Computed properties of W3TiSi5 (Cm)

W3TiSi5 was built from W3GeSi5 (Cm; itself made from WSi2 by substitution) by replacing Ge by Ti.

How was it computed?
r2SCAN: meta-GGA DFT (VASP), gave the structure
PBEsol: plane-wave DFT (GPAW), relaxed for itself
SevenNet-l3i5: machine-learned potential, relaxed for itself

Computing times, on virtual CPUs of a shared Intel Xeon server
Method | k-points | One run
r2SCAN (VASP) | 11×11×4 | not given
PBEsol (GPAW) | 11×11×4 | 3 min on 8 CPUs
r2SCAN+rVV10 (VASP) | 11×11×4 | not given
SevenNet-l3i5 | n/a | under 1 s on 1 CPU
One run is the wall time to compute the 9-atom cell from scratch, at fixed geometry with those k-points, plus any analysis of its bands, orbitals and charges, which differs between methods.

The density of states is a broadened average over interpolated bands, and can be 20% or more from the value at the Fermi level itself.

Where are the atoms?
The crystal is monoclinic (Cm). Its primitive cell in POSCAR format:
W3TiSi5
1.0
4.3149 -1.6245 0.0478
4.3149 1.6245 0.0478
-3.6564 0 8.9323
Si Ti W
5 1 3
Direct
0.34 0.34 0.1149
0.6672 0.6672 0.2223
0.331 0.331 0.4428
0.6607 0.6607 0.5554
0.3408 0.3408 0.7809
0.6694 0.6694 0.8855
0.0025 0.0025 0.0038
0.0008 0.0008 0.3354
0.9876 0.9876 0.659

What is known of its stability?
At 0 K, SevenNet-l3i5 finds no imaginary vibration in a supercell of 36 atoms.

What does the calculation predict?
Method | Formation energy (eV/atom) | Volume per atom (Å³) | Bulk modulus (GPa) | Density of states at E_F (states/eV per atom)
r2SCAN | −0.260 | 13.98 | n/a | 0.18
PBEsol | −0.370 | 13.88 | n/a | 0.23
SevenNet-l3i5 | −0.412 | 14.11 | 208 | n/a

It has no band gap in r2SCAN, and the states at the Fermi level are mainly W d and Ti d.